Crystal record: Ba2GeO4 (Fddd)

Ba2GeO4 was built from Sr2SiO4 (Fddd) by replacing Sr by Ba, then replacing Si by Ge.

Method
We optimised the atoms and lattice with plane-wave r2SCAN in our DFT code, keeping the symmetry. For comparison we relaxed it with the hybrid HSE06 (our DFT code), PBEsol (our DFT code) and the machine-learned potential SevenNet-l3i5.

Computing times, on virtual CPUs of a shared AMD EPYC server
Method | k-points | One run
r2SCAN (our DFT code) | 5×5×5 | 91 s on 1 CPU
PBEsol (our DFT code) | 5×5×5 | 49 s on 1 CPU
SCAN+rVV10 (VASP) | 5×5×5 | not given
r2SCAN+rVV10 (our DFT code) | 5×5×5 | 41 s on 1 CPU
r2SCANh (our DFT code) | 3×3×3 | 73 s on 2 CPUs
HSE06 (our DFT code) | 3×3×3 | 51 s on 2 CPUs
SevenNet-l3i5 | n/a | under 1 s on 1 CPU
One run is the wall time to compute the 14-atom cell from scratch, at fixed geometry with those k-points, plus any analysis of its bands, orbitals and charges, which differs between methods. Semilocal runs correct the energies, forces and stresses of r2SCANh (our DFT code) and HSE06 (our DFT code) for a coarse k-mesh, and a single run's time leaves them out.

The HSE06 k-mesh is coarse, which can put its gap about 0.05 eV off.

Structure
Orthorhombic, Fddd (No. 70, origin choice 1), with a = 6.878 Å, b = 10.847 Å, c = 13.883 Å
O 32h (0.349, 0.1005, 0.0670)
Ge 8b (0, 0, 1/2)
Ba 16f (0, 0.1836, 0)

Ba has 6 O at 2.66 to 2.73 Å; Ge has 4 O at 1.77 Å.

Properties
Band gap (eV): r2SCAN gives 4.27, HSE06 gives 5.29, PBEsol gives 3.62
Formation energy (eV/atom): r2SCAN gives −2.660, HSE06 gives −2.517, PBEsol gives −2.513, SevenNet-l3i5 gives −2.447
Volume per atom (Å³): r2SCAN gives 18.50, HSE06 gives 18.50, PBEsol gives 18.14, SevenNet-l3i5 gives 19.25
Mean static permittivity: r2SCAN gives 10.4, PBEsol gives 11.0
Bulk modulus (GPa): HSE06 gives 72, PBEsol gives 73, SevenNet-l3i5 gives 67
Harmonic-mean electron mass (m_e): r2SCAN gives 0.403, HSE06 gives 0.395, PBEsol gives 0.388
Harmonic-mean hole mass (m_e): r2SCAN gives 2.10, HSE06 gives 2.07
Long-wavelength refractive index: r2SCAN gives 1.80, PBEsol gives 1.88
Shear modulus (GPa): HSE06 gives 20, PBEsol gives 17, SevenNet-l3i5 gives 21

In r2SCAN the gap is indirect; the valence edge is mainly O p; the conduction edge is mainly Ba s and O s.

Stability
At 0 K, r2SCAN finds no imaginary vibration at the zone centre.